Relaxed structures: Rh5NiIn6

One point defect at a time was put into Rh5NiIn6: Rh vacancy (site 2 of 3); Ni-on-In antisite (next to 6 In, 2 Ni and 6 Rh); In vacancy (next to 6 In, 1 Ni and 7 Rh). The perfect cell has 24 atoms. Its lattice was held, and the atoms relaxed.

Rh5NiIn6 (P2/m), relaxed in PBEsol:
{"group": "P2/m", "cell": {"a": 4.576, "b": 6.16, "c": 7.026, "beta": 103.49}, "sites": [["In", "2j", 0.5, 0.2471, 0], ["In", "4o", 0.1717, 0.249, 0.331], ["Ni", "1a", 0, 0, 0], ["Rh", "1b", 0, 0.5, 0], ["Rh", "2m", 0.3224, 0, 0.6674], ["Rh", "2n", 0.3275, 0.5, 0.6669]]}

A neutral Rh vacancy (site 2 of 3) in Rh5NiIn6 (P2/m), 24-atom cell, relaxed in r2SCAN:
23
Lattice="2.9135 0 6.8558 -4.5925 6.2027 0.0055 -4.5925 -6.2027 0.0055" pbc="T T T"
Ni -4.592 0 0.046
Ni 0.002 0 0.031
Rh -2.073 0 2.242
In -4.363 -4.675 2.333
Rh -2.08 -3.082 2.288
In -4.38 -1.551 2.28
Rh -6.652 0 2.257
In -4.38 1.551 2.28
Rh -2.08 3.082 2.288
In -4.363 4.675 2.333
In -1.931 -4.678 4.581
Rh -4.184 -3.076 4.588
In -1.845 -1.511 4.595
Rh -4.215 0 4.588
In -1.845 1.511 4.595
Rh -4.184 3.076 4.588
In -1.931 4.678 4.581
In 0.598 -1.512 6.8
In 0.598 1.512 6.8
Rh -1.679 -3.118 6.855
In -3.969 -1.54 6.862
In -3.969 1.54 6.862
Rh -1.679 3.118 6.855

A neutral Rh vacancy (site 2 of 3) in Rh5NiIn6 (P2/m), 24-atom cell, relaxed in PBEsol:
23
Lattice="2.9241 0 6.8371 -4.5763 6.1597 -0.0085 -4.5763 -6.1597 -0.0085" pbc="T T T"
In -6.862 -1.527 -0.013
Ni -4.585 0 0.034
Ni -0.006 0 0.028
In -6.862 1.527 -0.013
Rh -6.609 0 2.232
Rh -2.054 0 2.231
In -4.335 -4.645 2.312
Rh -2.06 -3.059 2.274
In -4.352 -1.543 2.255
In -4.352 1.543 2.255
Rh -2.06 3.059 2.274
In -4.335 4.645 2.312
In -1.917 -4.647 4.556
Rh -4.156 -3.045 4.558
In -1.82 -1.498 4.574
Rh -4.186 0 4.551
In -1.82 1.498 4.574
Rh -4.156 3.045 4.558
In -1.917 4.647 4.556
Rh -1.658 -3.099 6.819
In 0.613 -1.5 6.774
In 0.613 1.5 6.774
Rh -1.658 3.099 6.819

A neutral Ni-on-In antisite (next to 6 In, 2 Ni and 6 Rh) in Rh5NiIn6 (P2/m), 24-atom cell, relaxed in r2SCAN:
24
Lattice="2.9135 0 6.8558 -4.5925 6.2027 0.0055 -4.5925 -6.2027 0.0055" pbc="T T T"
In -2.296 -1.6 0.003
In -6.889 -1.463 0.008
Ni -4.651 0.041 0.026
Ni -6.889 1.509 0.008
In -2.296 1.537 0.003
Rh -4.607 3.094 0.023
In -4.31 -4.663 2.21
Rh -2.061 -3.126 2.255
In -4.361 -1.541 2.283
Rh -6.637 0.022 2.26
Rh -2.035 0.006 2.276
In -4.381 1.543 2.267
Rh -2.055 3.086 2.292
In -4.356 4.648 2.29
In -1.891 -4.66 4.6
Rh -4.217 -3.117 4.574
In -1.916 -1.555 4.577
Rh -4.227 0.022 4.613
Rh 0.356 0.006 4.585
Rh -4.21 3.077 4.612
In -1.911 4.662 4.584
In -1.961 1.54 4.657
Rh -1.665 -3.109 6.844
Ni -6.213 0.041 6.847

A neutral Ni-on-In antisite (next to 6 In, 2 Ni and 6 Rh) in Rh5NiIn6 (P2/m), 24-atom cell, relaxed in PBEsol:
24
Lattice="2.9241 0 6.8371 -4.5763 6.1597 -0.0085 -4.5763 -6.1597 -0.0085" pbc="T T T"
In -2.288 -1.581 -0.004
In -6.865 -1.453 -0.013
Ni -4.636 0.042 0.015
Ni -6.865 1.501 -0.013
In -2.288 1.525 -0.004
Rh -4.595 3.07 0.01
In -4.283 -4.632 2.185
Rh -2.042 -3.106 2.235
Rh -6.599 0.022 2.233
In -4.35 1.532 2.248
In -4.333 -1.53 2.259
Rh -2.013 0.007 2.268
Rh -2.034 3.064 2.278
In -4.329 4.614 2.266
Rh -4.195 -3.096 4.542
In -1.879 -4.628 4.572
In -1.9 -1.546 4.554
Rh -4.206 0.022 4.579
Rh 0.361 0.007 4.56
In -1.945 1.528 4.636
Rh -4.187 3.053 4.585
In -1.895 4.63 4.561
Rh -1.634 -3.089 6.81
Ni -6.169 0.042 6.797

A neutral In vacancy (next to 6 In, 1 Ni and 7 Rh) in Rh5NiIn6 (P2/m), 24-atom cell, relaxed in r2SCAN:
23
Lattice="2.9135 0 6.8558 -4.5925 6.2027 0.0055 -4.5925 -6.2027 0.0055" pbc="T T T"
In -2.305 -1.557 0.014
Ni -4.599 0.026 0.006
In -7.005 1.539 0.1
In -2.23 1.535 0.068
Rh -1.989 -3.066 2.292
In -4.369 -1.721 2.302
Rh -6.562 -0.038 2.271
Rh -2.145 -0.036 2.276
In -4.369 1.545 2.282
Rh -2.163 3.143 2.265
In -4.372 4.832 2.275
In -1.945 -4.656 4.511
In -1.818 1.553 4.492
In -1.885 -1.527 4.585
Rh -4.205 0.023 4.611
Rh -4.181 3.083 4.596
In -1.888 4.642 4.574
Rh -4.17 -3.089 4.656
Rh 0.404 -0.015 4.666
Rh -1.705 -3.07 6.803
Rh -1.696 3.062 6.846
Ni -1.707 6.176 6.77
In -3.995 -1.522 6.863

A neutral In vacancy (next to 6 In, 1 Ni and 7 Rh) in Rh5NiIn6 (P2/m), 24-atom cell, relaxed in PBEsol:
23
Lattice="2.9241 0 6.8371 -4.5763 6.1597 -0.0085 -4.5763 -6.1597 -0.0085" pbc="T T T"
In -2.3 -1.544 0.006
Ni -4.587 0.026 -0.008
In -6.982 1.527 0.081
In -2.229 1.521 0.058
Rh -6.529 -0.039 2.247
Rh -2.144 3.12 2.249
In -4.347 4.798 2.249
Rh -1.973 -3.044 2.277
In -4.344 -1.709 2.279
Rh -2.126 -0.034 2.264
In -4.344 1.535 2.258
In -1.92 -4.623 4.491
In -1.8 1.542 4.471
Rh -4.141 -3.07 4.625
In -1.864 -1.515 4.563
Rh -4.177 0.022 4.573
Rh 0.416 -0.013 4.64
Rh -4.153 3.061 4.565
In -1.867 4.61 4.552
Ni -1.683 6.135 6.74
Rh -1.682 -3.051 6.771
In -3.961 -1.509 6.823
Rh -1.671 3.041 6.814
